Relaxed structures: Au5Ag4Al

Films of Au5Ag4Al with (110) faces were cut to different thicknesses. Each has the bulk's composition, and bare surfaces. The in-plane lattice was held at the bulk's, and all atoms relaxed.

Au5Ag4Al (P4/mmm), relaxed in PBEsol:
{"group": "P4/mmm", "cell": {"a": 2.91, "c": 19.6}, "sites": [["Ag", "2g", 0, 0, 0.1023], ["Ag", "2g", 0, 0, 0.3066], ["Al", "1b", 0, 0, 0.5], ["Au", "1c", 0.5, 0.5, 0], ["Au", "2h", 0.5, 0.5, 0.2047], ["Au", "2h", 0.5, 0.5, 0.4126]]}

The (110) surface of Au5Ag4Al (P4/mmm), 4.2 Å film, relaxed in r2SCAN:
20
Lattice="19.698 0 0 0 4.1681 0 0 0 15.0755" pbc="T T F"
Al 9.849 2.084 6.186
Au 8.346 0 6.443
Au 11.352 0 6.443
Ag 2.114 2.084 6.532
Ag 6.289 2.084 6.523
Ag 13.409 2.084 6.523
Ag 17.584 2.084 6.532
Au 0 0 6.61
Au 4.2 0 6.58
Au 15.498 0 6.58
Ag 2.114 0 8.543
Ag 17.584 0 8.543
Au 0 2.084 8.466
Au 4.2 2.084 8.495
Au 15.498 2.084 8.495
Ag 6.289 0 8.553
Ag 13.409 0 8.553
Au 8.346 2.084 8.632
Au 11.352 2.084 8.632
Al 9.849 0 8.89

The (110) surface of Au5Ag4Al (P4/mmm), 4.2 Å film, relaxed in PBEsol:
20
Lattice="19.6034 0 0 0 4.1144 0 0 0 15.0755" pbc="T T F"
Al 9.802 2.057 6.204
Au 8.282 0 6.467
Au 11.321 0 6.467
Ag 2.091 2.057 6.546
Ag 6.236 2.057 6.539
Ag 13.367 2.057 6.539
Ag 17.512 2.057 6.546
Au 0 0 6.616
Au 4.164 0 6.594
Au 15.439 0 6.594
Ag 2.091 0 8.53
Ag 6.236 0 8.536
Ag 13.367 0 8.536
Ag 17.512 0 8.53
Au 0 2.057 8.46
Au 4.164 2.057 8.481
Au 15.439 2.057 8.481
Au 8.282 2.057 8.609
Au 11.321 2.057 8.609
Al 9.802 0 8.871

The (110) surface of Au5Ag4Al (P4/mmm), 6.2 Å film, relaxed in r2SCAN:
30
Lattice="19.698 0 0 0 4.1681 0 0 0 17.151" pbc="T T F"
Al 9.849 2.084 6.281
Au 8.296 0 6.415
Au 11.402 0 6.415
Ag 2.073 2.084 6.549
Ag 6.197 2.084 6.534
Ag 13.501 2.084 6.534
Ag 17.625 2.084 6.549
Au 0 0 6.617
Au 4.149 0 6.649
Au 15.549 0 6.649
Ag 2.062 0 8.576
Ag 6.268 0 8.576
Al 9.849 0 8.576
Ag 13.43 0 8.576
Ag 17.637 0 8.576
Au 0 2.084 8.576
Au 4.141 2.084 8.576
Au 8.284 2.084 8.576
Au 11.414 2.084 8.576
Au 15.557 2.084 8.576
Au 0 0 10.534
Au 4.149 0 10.502
Au 15.549 0 10.502
Ag 2.073 2.084 10.602
Ag 6.197 2.084 10.617
Ag 13.501 2.084 10.617
Ag 17.625 2.084 10.602
Au 8.296 0 10.736
Au 11.402 0 10.736
Al 9.849 2.084 10.87

The (110) surface of Au5Ag4Al (P4/mmm), 6.2 Å film, relaxed in PBEsol:
30
Lattice="19.6034 0 0 0 4.1144 0 0 0 17.151" pbc="T T F"
Al 9.802 2.057 6.276
Au 8.227 0 6.451
Au 11.376 0 6.451
Au 0 0 6.648
Ag 2.054 2.057 6.578
Ag 6.145 2.057 6.559
Ag 13.458 2.057 6.559
Ag 17.55 2.057 6.578
Au 4.117 0 6.667
Au 15.487 0 6.667
Ag 2.053 0 8.576
Ag 6.219 0 8.576
Al 9.802 0 8.576
Ag 13.385 0 8.576
Ag 17.55 0 8.576
Au 0 2.057 8.576
Au 4.113 2.057 8.576
Au 8.224 2.057 8.576
Au 11.38 2.057 8.576
Au 15.491 2.057 8.576
Au 0 0 10.503
Au 4.117 0 10.484
Au 15.487 0 10.484
Ag 2.054 2.057 10.573
Ag 6.145 2.057 10.592
Ag 13.458 2.057 10.592
Ag 17.55 2.057 10.573
Au 8.227 0 10.7
Au 11.376 0 10.7
Al 9.802 2.057 10.875

The (110) surface of Au5Ag4Al (P4/mmm), 8.3 Å film, relaxed in r2SCAN:
40
Lattice="19.698 0 0 0 4.1681 0 0 0 19.2265" pbc="T T F"
Al 9.849 2.084 6.145
Au 8.294 0 6.363
Au 11.404 0 6.363
Ag 6.18 2.084 6.481
Ag 13.518 2.084 6.481
Ag 2.078 2.084 6.581
Ag 17.62 2.084 6.581
Au 0 0 6.674
Au 4.159 0 6.651
Au 15.539 0 6.651
Al 9.849 0 8.538
Au 8.274 2.084 8.497
Au 11.424 2.084 8.497
Ag 2.087 0 8.611
Ag 6.245 0 8.578
Ag 13.453 0 8.578
Ag 17.611 0 8.611
Au 0 2.084 8.599
Au 4.176 2.084 8.6
Au 15.522 2.084 8.6
Au 0 0 10.627
Au 4.176 0 10.627
Au 15.522 0 10.627
Ag 2.087 2.084 10.615
Ag 6.245 2.084 10.649
Ag 13.453 2.084 10.649
Ag 17.611 2.084 10.615
Au 8.274 0 10.729
Au 11.424 0 10.729
Al 9.849 2.084 10.689
Ag 2.078 0 12.645
Ag 17.62 0 12.645
Au 0 2.084 12.553
Au 4.159 2.084 12.576
Au 15.539 2.084 12.576
Ag 6.18 0 12.745
Ag 13.518 0 12.745
Au 8.294 2.084 12.863
Au 11.404 2.084 12.863
Al 9.849 0 13.082

The (110) surface of Au5Ag4Al (P4/mmm), 8.3 Å film, relaxed in PBEsol:
40
Lattice="19.6034 0 0 0 4.1144 0 0 0 19.2265" pbc="T T F"
Al 9.802 2.057 6.16
Au 8.218 0 6.408
Au 11.385 0 6.408
Ag 6.133 2.057 6.529
Ag 13.471 2.057 6.529
Ag 2.064 2.057 6.624
Ag 17.54 2.057 6.624
Au 0 0 6.703
Au 4.123 0 6.687
Au 15.481 0 6.687
Al 9.802 0 8.531
Au 8.213 2.057 8.518
Au 11.39 2.057 8.518
Ag 2.068 0 8.623
Ag 6.197 0 8.589
Ag 13.407 0 8.589
Ag 17.536 0 8.623
Au 0 2.057 8.611
Au 4.141 2.057 8.614
Au 15.462 2.057 8.614
Au 0 0 10.616
Au 4.141 0 10.613
Au 15.462 0 10.613
Ag 2.068 2.057 10.604
Ag 6.197 2.057 10.637
Ag 13.407 2.057 10.637
Ag 17.536 2.057 10.604
Au 8.213 0 10.708
Au 11.39 0 10.708
Al 9.802 2.057 10.696
Au 0 2.057 12.524
Au 4.123 2.057 12.539
Au 15.481 2.057 12.539
Ag 2.064 0 12.603
Ag 17.54 0 12.603
Ag 6.133 0 12.698
Ag 13.471 0 12.698
Au 8.218 2.057 12.819
Au 11.385 2.057 12.819
Al 9.802 0 13.067
